Relaxed structures: NbW5Mo2

The Nb and Mo atoms of NbW5Mo2 were arranged in different patterns on the sites that they share. All patterns used one cell of 16 atoms with 6 of these sites, and the atoms and the lattice relaxed.

NbW5Mo2 (I4/mmm), relaxed in PBEsol:
{"group": "I4/mmm", "cell": {"a": 6.319, "c": 6.32}, "sites": [["Mo", "4c", 0, 0.5, 0], ["Nb", "2a", 0, 0, 0], ["W", "2b", 0, 0, 0.5], ["W", "8f", 0.25, 0.25, 0.25]]}

NbW5Mo2 (P4/mmm), relaxed in PBEsol:
{"group": "P4/mmm", "cell": {"a": 6.317, "c": 6.325}, "sites": [["Mo", "1b", 0, 0, 0.5], ["Mo", "1c", 0.5, 0.5, 0], ["Mo", "2e", 0, 0.5, 0.5], ["Nb", "2f", 0, 0.5, 0], ["W", "1a", 0, 0, 0], ["W", "1d", 0.5, 0.5, 0.5], ["W", "8r", 0.2499, 0.2499, 0.2521]]}

NbW5Mo2 (P42/mmc), relaxed in PBEsol:
{"group": "P4_2/mmc", "cell": {"a": 6.322, "c": 6.319}, "sites": [["Mo", "2b", 0.5, 0.5, 0], ["Mo", "2d", 0, 0.5, 0.5], ["Nb", "2a", 0, 0, 0], ["W", "2c", 0, 0.5, 0], ["W", "8n", 0.2522, 0.2522, 0.25]]}
